Crystal record: Pb4Ir2Pt2C3N (Fmmm)

This crystal was modelled from Sr2IrPtN2 (Pmmm) by replacing 75% of the N by C in an ordered pattern, then replacing Sr by Pb.

How was it computed?
Our DFT code relaxed the cell in r2SCAN, with our DFT code's soft PAW datasets, plane waves to 500 eV, Gaussian smearing of 0.1 eV. A copy was also relaxed with the hybrid HSE06 (our DFT code) and PBEsol (our DFT code).

Computing times, on virtual CPUs of a shared AMD EPYC server
Method | k-points | One run
r2SCAN (our DFT code) | 6×6×6 | 1.8 min on 1 CPU
PBEsol (our DFT code) | 6×6×6 | 57 s on 1 CPU
LAK (VASP) | 6×6×6 | not given
HSE06 (our DFT code) | 6×6×6 | 66 s on 8 CPUs
One run is the wall time to compute the 12-atom cell from scratch, at fixed geometry with those k-points, plus any analysis of its bands, orbitals and charges, which differs between methods.

A machine-learned potential finds that this structure, once disturbed, distorts and gains at least 111 meV per atom. The formation energy's elemental references include diamond-cubic C. HSE06 tends to make a metal's bands too wide and its moments too large, so a GGA is often nearer to measurement. The density of states is a broadened average over interpolated bands, and can be 20% or more from the value at the Fermi level itself.

Where are the atoms?
data_Pb4Ir2Pt2C3N
_symmetry_space_group_name_H-M 'Fmmm'
_symmetry_Int_Tables_number 69
_cell_length_a 7.567
_cell_length_b 7.677
_cell_length_c 15.803
_cell_angle_alpha 90
_cell_angle_beta 90
_cell_angle_gamma 90
loop_
_atom_site_label
_atom_site_fract_x
_atom_site_fract_y
_atom_site_fract_z
C1 0.25 0.25 0.25
C2 0 0 0.5
N1 0 0 0
Pb1 0 0.251 0.1212
Ir1 0.2527 0 0
Pt1 0.25 0 0.25

What does the calculation predict?
Property | Method and value
Formation energy (eV/atom) | r2SCAN gives 0.634, HSE06 gives 0.711, PBEsol gives 0.710
Volume per atom (Å³) | r2SCAN gives 19.12, HSE06 gives 18.96, PBEsol gives 18.58
Density of states within 0.4 eV of E_F (states/eV per atom) | r2SCAN gives 0.36, HSE06 gives 0.29, PBEsol gives 0.38
Highest phonon at Γ (cm⁻¹) | r2SCAN gives 971, HSE06 gives 974, PBEsol gives 990

It has no band gap in r2SCAN. It has none in HSE06 either.

What is known of its stability?
At 0 K, r2SCAN finds it unstable, with imaginary vibration at the zone centre (down to 44i cm⁻¹). In r2SCAN it is unstable against its elements.